Relaxed structures: ZrSeTe

A uniaxial stress strained ZrSeTe along [11-20]. Positive strain is tensile. The atoms and the rest of the lattice relaxed, so that the only stress is the imposed one.

ZrSeTe (P-6m2), -1% uniaxial strain along [11-20], relaxed in PBE+D3(BJ) (VASP):
{"group": "Amm2", "cell": {"a": 13.19, "b": 3.711, "c": 6.525}, "sites": [["Se", "4c", 0.3739, 0, 0.9989], ["Te", "4c", 0.1451, 0, 0.6694], ["Zr", "2a", 0, 0, 0.9963], ["Zr", "2b", 0.5, 0, 0.6671]]}

ZrSeTe (P-6m2), +1% uniaxial strain along [11-20], relaxed in PBE+D3(BJ) (VASP):
{"group": "Amm2", "cell": {"a": 13.181, "b": 3.786, "c": 6.422}, "sites": [["Se", "4c", 0.374, 0, 0.9996], ["Te", "4c", 0.1451, 0, 0.3362], ["Zr", "2a", 0, 0, 0.9935], ["Zr", "2b", 0.5, 0, 0.3349]]}

ZrSeTe (P-6m2), +2% uniaxial strain along [11-20], relaxed in PBE+D3(BJ) (VASP):
{"group": "Amm2", "cell": {"a": 13.191, "b": 3.823, "c": 6.37}, "sites": [["Se", "4c", 0.3742, 0, 0.9986], ["Te", "4c", 0.1452, 0, 0.3382], ["Zr", "2a", 0, 0, 0.9907], ["Zr", "2b", 0.5, 0, 0.3358]]}

ZrSeTe (P-6m2), +2% uniaxial strain along [11-20], other dimensions held, relaxed in PBE+D3(BJ) (VASP):
{"group": "Amm2", "cell": {"a": 13.155, "b": 3.823, "c": 6.492}, "sites": [["Se", "4c", 0.3745, 0, 0.9984], ["Te", "4c", 0.1439, 0, 0.336], ["Zr", "2a", 0, 0, 0.9977], ["Zr", "2b", 0.5, 0, 0.3335]]}
